Computed properties of Ba3SrO2I4 (Cm)

Ba3SrO2I4 was derived from Sr2OI2 (C2/c) by replacing 75% of the Sr by Ba in an ordered pattern.

Method
Structure relaxed by PBE in the program VASP. Also run on that structure: the hybrid HSE06@PBE (GPAW). Relaxed separately: the machine-learned potential MACE-MPA-0.

Computing times, on virtual CPUs of a shared server
Method | k-points | One run
PBE (VASP) | 4×4×4 | not given
HSE06@PBE (GPAW) | 2×2×2 | 3.4 min on 4 CPUs
MACE-MPA-0 | n/a | under 1 s on 1 CPU
One run is the wall time to compute the 10-atom cell from scratch, at fixed geometry with those k-points, plus any analysis of its bands, orbitals and charges, which differs between methods.

Spin-orbit coupling is left out of the properties listed below, though the crystal holds I. The formation energy's elemental references include the I2 molecule.

Properties
Property | Method and value
Band gap (eV) | PBE gives 3.19, HSE06@PBE gives 4.36
Formation energy (eV/atom) | PBE gives −2.254, MACE-MPA-0 gives −2.331
Volume per atom (Å³) | PBE gives 36.63, MACE-MPA-0 gives 36.20
Bulk modulus (GPa) | MACE-MPA-0 gives 23
Harmonic-mean electron mass (m_e) | PBE gives 0.587

In PBE the gap is indirect; the valence edge is mainly O p and I p; the conduction edge is mainly Ba d. Local-orbital PBE+D3 in the program SIESTA disagrees on the harmonic-mean electron mass, giving 0.333 m_e.

Stability
At 0 K, MACE-MPA-0 finds no imaginary vibration in a supercell of 80 atoms.

Structure
The crystal is monoclinic (Cm). Its primitive cell in fractional coordinates:
a, b, c = 8.504, 8.756, 6.816 Å; α, β, γ = 112.91°, 113.62°, 53.62°
O 0.4919 0.4995 0.2501
O 0.4919 0.4995 0.7413
Ba 0.7749 0.4082 0.5916
Ba 0.5655 0.2385 0.902
Ba 0.423 0.7611 0.0921
Sr 0.2387 0.5906 0.4146
I 0.0047 0.3198 0.1623
I 0.2966 0.986 0.6413
I 0.998 0.7014 0.8497
I 0.7148 0.9954 0.3551